Relaxed structures: CrTi3C2N2

In CrTi3C2N2, one C atom in 8 (next to 1 Cr and 5 Ti) was replaced by B or P. All runs used one cell of 32 atoms, in which the atoms and the lattice relaxed.

CrTi3C2N2 (P4mm), spin-polarized, relaxed in PBEsol:
{"group": "P4mm", "cell": {"a": 2.986, "c": 8.399}, "sites": [["C", "1a", 0, 0, 0.4971], ["C", "1b", 0.5, 0.5, 0.7562], ["Cr", "1b", 0.5, 0.5, 0.9948], ["N", "1a", 0, 0, 0.0023], ["N", "1b", 0.5, 0.5, 0.2449], ["Ti", "1a", 0, 0, 0.2458], ["Ti", "1a", 0, 0, 0.757], ["Ti", "1b", 0.5, 0.5, 0.5018]]}

CrTi3C2N2 (P4mm), spin-polarized, relaxed in HSE06:
{"group": "P4mm", "cell": {"a": 2.995, "c": 8.49}, "sites": [["C", "1a", 0, 0, 0.7539], ["C", "1b", 0.5, 0.5, 0.4966], ["Cr", "1a", 0, 0, 0.9977], ["N", "1a", 0, 0, 0.2458], ["N", "1b", 0.5, 0.5, 0.0033], ["Ti", "1a", 0, 0, 0.5008], ["Ti", "1b", 0.5, 0.5, 0.2487], ["Ti", "1b", 0.5, 0.5, 0.753]]}

B substituting for C (next to 1 Cr and 5 Ti) in CrTi3C2N2 (P4mm), 1 in 8, spin-polarized, relaxed in PBEsol:
{"group": "I4mm", "cell": {"a": 5.986, "c": 16.826}, "sites": [["B", "2a", 0, 0, 0.8786], ["C", "2a", 0, 0, 0.3782], ["C", "4b", 0, 0.5, 0.3781], ["C", "8c", 0.2498, 0.2498, 0.2482], ["Cr", "2a", 0, 0, 0.4988], ["Cr", "2a", 0, 0, 0.9989], ["Cr", "4b", 0, 0.5, 0.4971], ["N", "2a", 0, 0, 0.1233], ["N", "2a", 0, 0, 0.6223], ["N", "4b", 0, 0.5, 0.1222], ["N", "8c", 0.2499, 0.2499, 0.5011], ["Ti", "2a", 0, 0, 0.25], ["Ti", "2a", 0, 0, 0.7481], ["Ti", "4b", 0, 0.5, 0.2514], ["Ti", "8c", 0.2464, 0.2464, 0.3787], ["Ti", "8c", 0.2494, 0.2494, 0.123]]}

P substituting for C (next to 1 Cr and 5 Ti) in CrTi3C2N2 (P4mm), 1 in 8, spin-polarized, relaxed in PBEsol:
{"group": "I4mm", "cell": {"a": 6.047, "c": 16.935}, "sites": [["C", "2a", 0, 0, 0.3776], ["C", "4b", 0, 0.5, 0.3781], ["C", "8c", 0.2495, 0.2495, 0.7479], ["Cr", "2a", 0, 0, 0.0098], ["Cr", "2a", 0, 0, 0.501], ["Cr", "4b", 0, 0.5, 0.4977], ["N", "2a", 0, 0, 0.1262], ["N", "2a", 0, 0, 0.6206], ["N", "4b", 0, 0.5, 0.122], ["N", "8c", 0.249, 0.249, 0.5015], ["P", "2a", 0, 0, 0.8784], ["Ti", "2a", 0, 0, 0.2479], ["Ti", "2a", 0, 0, 0.7404], ["Ti", "4b", 0, 0.5, 0.2503], ["Ti", "8c", 0.2366, 0.2366, 0.3786], ["Ti", "8c", 0.2483, 0.2483, 0.1224]]}

P substituting for C (next to 1 Cr and 5 Ti) in CrTi3C2N2 (P4mm), 1 in 8, spin-polarized, relaxed in HSE06:
{"group": "I4mm", "cell": {"a": 6.062, "c": 17.153}, "sites": [["C", "2a", 0, 0, 0.3777], ["C", "4b", 0, 0.5, 0.3764], ["C", "8c", 0.25, 0.25, 0.2476], ["Cr", "2a", 0, 0, 0.009], ["Cr", "2a", 0, 0, 0.5024], ["Cr", "4b", 0, 0.5, 0.4987], ["N", "2a", 0, 0, 0.1253], ["N", "2a", 0, 0, 0.6219], ["N", "4b", 0, 0.5, 0.1225], ["N", "8c", 0.2491, 0.2491, 0.5027], ["P", "2a", 0, 0, 0.8783], ["Ti", "2a", 0, 0, 0.247], ["Ti", "2a", 0, 0, 0.7417], ["Ti", "4b", 0, 0.5, 0.2496], ["Ti", "8c", 0.237, 0.237, 0.3751], ["Ti", "8c", 0.2494, 0.2494, 0.1251]]}
